Crystal record: As2Sb2SeTe5 (Cm)

This crystal was derived from Bi2Sb2SeTe5 (Cm; itself made from Sb2Te3 by substitution) by replacing Bi by As.

We optimised the atoms and lattice with plane-wave PBEsol in VASP, keeping the symmetry. We then ran the hybrid HSE06@PBE (GPAW) on the result. For comparison we relaxed it with the machine-learned potential PET-OMAD-S.

Computing times, on virtual CPUs of a shared server
Method | k-points | One run
PBEsol (VASP) | 6×3×6 | not given
HSE06@PBE (GPAW) | 3×2×3 | 4.7 min on 2 CPUs
PET-OMAD-S | n/a | under 1 s on 1 CPU
One run is the wall time to compute the 10-atom cell from scratch, at fixed geometry with those k-points, plus any analysis of its bands, orbitals and charges, which differs between methods.

Spin-orbit coupling is left out of the properties listed below, though the crystal holds Te.

Property | PBEsol | HSE06@PBE | PET-OMAD-S
Band gap (eV) | 0.13 | 0.30 | n/a
Formation energy (eV/atom) | −0.073 | n/a | −0.080
Volume per atom (Å³) | 28.49 | n/a | 28.30
Bulk modulus (GPa) | n/a | n/a | 39

mBJ in the program VASP has no result, as it failed a test of convergence.

At 0 K, PET-OMAD-S finds no imaginary vibration in a supercell of 80 atoms.

The crystal is monoclinic (Cm). Its primitive cell in fractional coordinates:
a, b, c = 4.122, 7.164, 9.945 Å; α, β, γ = 97.35°, 101.96°, 90°
Se 0.675 0.9166 0.3499
Sb 0.8987 0.2983 0.7973
Sb 0.0989 0.7098 0.1977
Te 0.1843 0.3772 0.3687
Te 0.3135 0.0773 0.6271
Te 0.0006 0.0014 0.0012
Te 0.8185 0.6252 0.637
Te 0.5028 0.499 0.0056
As 0.6023 0.1912 0.2047
As 0.4054 0.8039 0.8108